Relaxed structures: GeSi6

One point defect at a time was put into GeSi6: Si vacancy (site 1 of 12); Ge vacancy (site 1 of 2); Si-on-Ge antisite (site 2 of 2). The perfect cell has 42 atoms. Its lattice was held, and the atoms relaxed.

GeSi6 (Cm), relaxed in r2SCAN (VASP):
{"group": "Cm", "cell": {"a": 6.699, "b": 3.867, "c": 22.207, "beta": 95.77}, "sites": [["Ge", "2a", 0.143, 0.5, 0.9293], ["Ge", "2a", 0.2143, 0, 0.642], ["Si", "2a", 0.0352, 0.5, 0.6047], ["Si", "2a", 0.0715, 0, 0.2149], ["Si", "2a", 0.1071, 0, 0.3215], ["Si", "2a", 0.1792, 0.5, 0.0381], ["Si", "2a", 0.2503, 0, 0.7508], ["Si", "2a", 0.2855, 0.5, 0.3566], ["Si", "2a", 0.3211, 0.5, 0.4633], ["Si", "2a", 0.3576, 0, 0.073], ["Si", "2a", 0.3931, 0, 0.1797], ["Si", "2a", 0.4286, 0.5, 0.7857], ["Si", "2a", 0.4639, 0.5, 0.892], ["Si", "2a", 0.4995, 0, 0.4984]]}

GeSi6 (started in Cm), relaxed in PBEsol (VASP) (doubtful: it relaxed to a cell whose proportions differ from the given one's by over 8%):
{"group": "R3m", "cell": {"a": 3.865, "c": 66.224}, "sites": [["Ge", "3a", 0, 0, 0.3569], ["Ge", "3a", 0, 0, 0.786], ["Si", "3a", 0, 0, 0.036], ["Si", "3a", 0, 0, 0.0715], ["Si", "3a", 0, 0, 0.1789], ["Si", "3a", 0, 0, 0.2145], ["Si", "3a", 0, 0, 0.3207], ["Si", "3a", 0, 0, 0.4651], ["Si", "3a", 0, 0, 0.5006], ["Si", "3a", 0, 0, 0.6068], ["Si", "3a", 0, 0, 0.6424], ["Si", "3a", 0, 0, 0.7498], ["Si", "3a", 0, 0, 0.8929], ["Si", "3a", 0, 0, 0.9284]]}

A neutral Si vacancy (site 1 of 12) in GeSi6 (Cm), 42-atom cell, spin-polarized, relaxed in r2SCAN (VASP):
41
Lattice="0 6.6986 0 -5.8011 3.3493 0 -1.9337 1.1164 22.0948" pbc="T T T"
Si -1.937 1.149 0.744
Si -5.831 7.802 0.744
Si -3.846 4.453 0.752
Si -5.798 5.581 1.541
Si -1.936 5.594 1.54
Si -3.879 8.928 1.54
Si -5.796 5.579 3.92
Si -1.934 5.591 3.919
Si -3.875 8.927 3.919
Si -5.801 3.35 4.718
Si -1.935 3.35 4.701
Si -3.868 6.698 4.718
Si -5.8 3.35 7.092
Si -1.934 3.35 7.082
Si -3.867 6.697 7.092
Si -1.933 1.118 7.878
Si -3.866 4.465 7.887
Si -5.802 7.814 7.878
Si -1.932 1.116 10.252
Si -3.865 4.464 10.266
Si -5.8 7.813 10.252
Si -5.804 5.584 11.048
Si -1.927 5.584 11.049
Si -3.866 8.924 11.049
Si -5.806 5.585 13.419
Si -1.922 5.586 13.419
Si -3.865 8.92 13.419
Ge -5.779 3.359 14.256
Ge -1.949 3.358 14.253
Ge -3.864 6.675 14.256
Si -5.773 3.361 16.689
Si -1.952 3.36 16.684
Si -3.863 6.668 16.689
Si -1.929 1.115 17.399
Si -5.797 7.812 17.399
Si -3.86 4.461 17.569
Si -5.805 7.818 19.733
Si -1.938 7.817 19.733
Ge -3.872 2.45 20.399
Ge -5.632 5.485 20.412
Ge -2.124 5.477 20.399

A neutral Si vacancy (site 1 of 12) in GeSi6 (Cm), 42-atom cell, spin-polarized, relaxed in PBEsol (VASP) (doubtful: it relaxed to a cell whose proportions differ from the given one's by over 8%):
41
Lattice="0 6.6937 0 -5.7969 3.3468 0 -1.9323 1.1156 22.0747" pbc="T T T"
Si -1.936 1.158 0.692
Si -3.835 4.445 0.698
Si -5.835 7.791 0.692
Si -5.788 5.573 1.495
Si -1.935 5.597 1.495
Si -3.882 8.918 1.495
Si -5.79 5.574 3.881
Si -1.933 5.591 3.881
Si -3.876 8.919 3.881
Si -5.797 3.349 4.692
Si -1.935 3.348 4.664
Si -3.866 6.693 4.692
Si -5.796 3.349 7.071
Si -1.935 3.348 7.052
Si -3.866 6.692 7.071
Si -1.933 1.119 7.863
Si -3.863 4.462 7.878
Si -5.8 7.808 7.863
Si -1.932 1.117 10.242
Si -5.798 7.808 10.242
Si -3.863 4.461 10.264
Si -5.803 5.581 11.054
Si -1.924 5.583 11.054
Si -3.865 8.915 11.054
Si -5.808 5.585 13.429
Si -1.915 5.586 13.429
Si -3.863 8.906 13.429
Ge -5.766 3.362 14.293
Ge -1.957 3.361 14.289
Ge -3.862 6.66 14.293
Si -5.745 3.372 16.729
Si -1.974 3.371 16.724
Si -3.86 6.636 16.729
Si -1.928 1.114 17.411
Si -5.793 7.807 17.411
Si -3.857 4.458 17.753
Si -1.933 1.117 19.748
Si -5.798 7.809 19.748
Ge -3.867 2.545 20.31
Ge -5.533 5.425 20.321
Ge -2.205 5.423 20.31

A neutral Ge vacancy (site 1 of 2) in GeSi6 (Cm), 42-atom cell, relaxed in r2SCAN (VASP):
41
Lattice="0 6.6986 0 -5.8011 3.3493 0 -1.9337 1.1164 22.0948" pbc="T T T"
Si -0.357 4.268 0.502
Si -4.09 4.389 0.8
Si -2.118 7.672 0.799
Si -4.148 8.777 1.36
Si -0.228 2.146 1.561
Si -2.129 5.44 1.562
Si -4.046 8.836 3.801
Si -5.944 5.529 3.922
Si -2.058 5.497 3.923
Si -2.099 3.262 4.672
Si -3.994 6.638 4.682
Si -5.922 9.98 4.682
Si -2.021 3.306 7.056
Si -3.934 6.67 7.063
Si -5.863 10.016 7.062
Si -5.87 7.784 7.846
Si -3.927 4.443 7.87
Si -1.992 7.782 7.862
Si -1.93 1.12 10.239
Si -5.805 7.821 10.23
Si -3.864 4.477 10.252
Si -3.859 2.239 11.028
Si -5.795 5.598 11.035
Si -1.917 5.597 11.054
Si -3.793 2.271 13.401
Si -5.735 5.637 13.405
Si -1.845 5.638 13.436
Ge -5.684 3.422 14.265
Ge -1.868 3.401 14.257
Ge -3.793 6.739 14.257
Si -5.575 3.485 16.703
Si -1.786 3.46 16.686
Si -3.701 6.78 16.686
Si -1.756 1.199 17.41
Si -5.646 7.935 17.409
Si -3.62 4.614 17.646
Si -5.847 8.137 19.732
Si -7.483 10.972 19.733
Si -3.477 4.697 20.176
Ge -3.698 2.212 20.527
Ge -5.739 5.748 20.529

A neutral Ge vacancy (site 1 of 2) in GeSi6 (Cm), 42-atom cell, relaxed in PBEsol (VASP) (doubtful: it relaxed to a cell whose proportions differ from the given one's by over 8%):
41
Lattice="0 6.6937 0 -5.7969 3.3468 0 -1.9323 1.1156 22.0747" pbc="T T T"
Si -0.286 4.306 0.474
Si -4.037 4.395 0.771
Si -2.083 7.704 0.769
Si -4.102 8.795 1.362
Si -0.18 2.17 1.52
Si -2.083 5.464 1.522
Si -4.017 8.844 3.792
Si -5.909 5.543 3.893
Si -2.025 5.51 3.895
Si -2.071 3.274 4.649
Si -3.963 6.645 4.665
Si -5.892 9.992 4.665
Si -2.006 3.31 7.038
Si -3.917 6.669 7.049
Si -5.846 10.018 7.049
Si -5.856 7.783 7.832
Si -3.912 4.444 7.861
Si -1.98 7.783 7.851
Si -1.933 1.116 10.233
Si -3.862 4.471 10.246
Si -5.805 7.813 10.22
Si -3.863 2.233 11.023
Si -5.796 5.589 11.029
Si -1.919 5.589 11.054
Si -3.816 2.258 13.399
Si -5.753 5.617 13.403
Si -1.864 5.622 13.442
Ge -5.704 3.406 14.281
Ge -1.891 3.381 14.257
Ge -3.818 6.722 14.257
Si -1.818 3.426 16.688
Si -5.615 3.458 16.729
Si -3.744 6.762 16.689
Si -1.803 1.169 17.441
Si -5.692 7.903 17.44
Si -3.652 4.591 17.627
Si -1.805 7.549 19.782
Si -5.967 8.059 19.781
Si -3.303 4.792 20.135
Ge -3.749 2.272 20.458
Ge -5.71 5.669 20.46

A neutral Si-on-Ge antisite (site 2 of 2) in GeSi6 (Cm), 42-atom cell, relaxed in r2SCAN (VASP):
42
Lattice="0 6.6986 0 -5.8011 3.3493 0 -1.9337 1.1164 22.0948" pbc="T T T"
Si -3.867 4.466 0.837
Si -5.801 7.816 0.837
Si -1.935 7.815 0.837
Si -3.868 2.233 1.612
Si -5.802 5.583 1.61
Si -1.934 5.582 1.612
Si -3.867 2.233 3.97
Si -5.802 5.583 3.969
Si -1.934 5.582 3.97
Si -5.801 3.35 4.748
Si -3.868 6.699 4.748
Si -1.934 3.349 4.751
Si -5.801 3.35 7.105
Si -1.934 3.349 7.11
Si -3.868 6.699 7.105
Si -3.869 4.467 7.886
Si -5.8 7.816 7.886
Si -1.934 7.813 7.886
Si -3.869 4.467 10.244
Si -5.799 7.816 10.243
Si -1.934 7.813 10.243
Si -3.864 2.235 11.022
Si -5.805 5.584 11.022
Si -1.934 5.578 11.022
Si -3.84 2.248 13.375
Si -5.827 5.597 13.375
Si -1.933 5.551 13.375
Ge -5.8 3.349 14.186
Si -1.933 3.349 14.185
Ge -3.866 6.698 14.186
Si -5.801 3.349 16.586
Si -1.934 3.349 16.552
Si -3.867 6.698 16.586
Si -1.934 1.12 17.35
Si -5.805 7.813 17.35
Si -3.864 4.464 17.35
Si -1.934 1.12 19.702
Si -3.865 4.464 19.702
Si -5.804 7.814 19.702
Ge -5.8 5.581 20.527
Ge -1.934 5.584 20.527
Ge -3.869 8.931 20.527

A neutral Si-on-Ge antisite (site 2 of 2) in GeSi6 (Cm), 42-atom cell, relaxed in PBEsol (VASP) (doubtful: it relaxed to a cell whose proportions differ from the given one's by over 8%):
42
Lattice="0 6.6937 0 -5.7969 3.3468 0 -1.9323 1.1156 22.0747" pbc="T T T"
Si -3.864 4.462 0.836
Si -5.797 7.811 0.836
Si -1.933 7.809 0.836
Si -3.864 2.232 1.611
Si -5.797 5.578 1.608
Si -1.932 5.578 1.611
Si -3.864 2.232 3.968
Si -5.798 5.578 3.966
Si -1.932 5.578 3.968
Si -5.797 3.347 4.744
Si -1.932 3.347 4.747
Si -3.865 6.694 4.744
Si -5.797 3.347 7.099
Si -1.932 3.347 7.104
Si -3.865 6.694 7.099
Si -3.866 4.464 7.878
Si -5.795 7.811 7.878
Si -1.933 7.807 7.878
Si -3.867 4.464 10.234
Si -5.795 7.811 10.234
Si -1.932 7.807 10.234
Si -3.861 2.234 11.012
Si -5.801 5.58 11.011
Si -1.932 5.574 11.012
Si -3.838 2.246 13.363
Si -1.932 5.547 13.363
Si -5.823 5.593 13.363
Ge -5.797 3.347 14.173
Si -1.932 3.347 14.172
Ge -3.864 6.693 14.173
Si -1.932 3.347 16.536
Si -5.797 3.347 16.571
Si -3.865 6.694 16.571
Si -1.932 1.12 17.334
Si -3.861 4.46 17.334
Si -5.801 7.807 17.334
Si -1.932 1.119 19.684
Si -3.862 4.461 19.684
Si -5.8 7.808 19.684
Ge -5.795 5.577 20.509
Ge -1.932 5.58 20.509
Ge -3.866 8.923 20.509
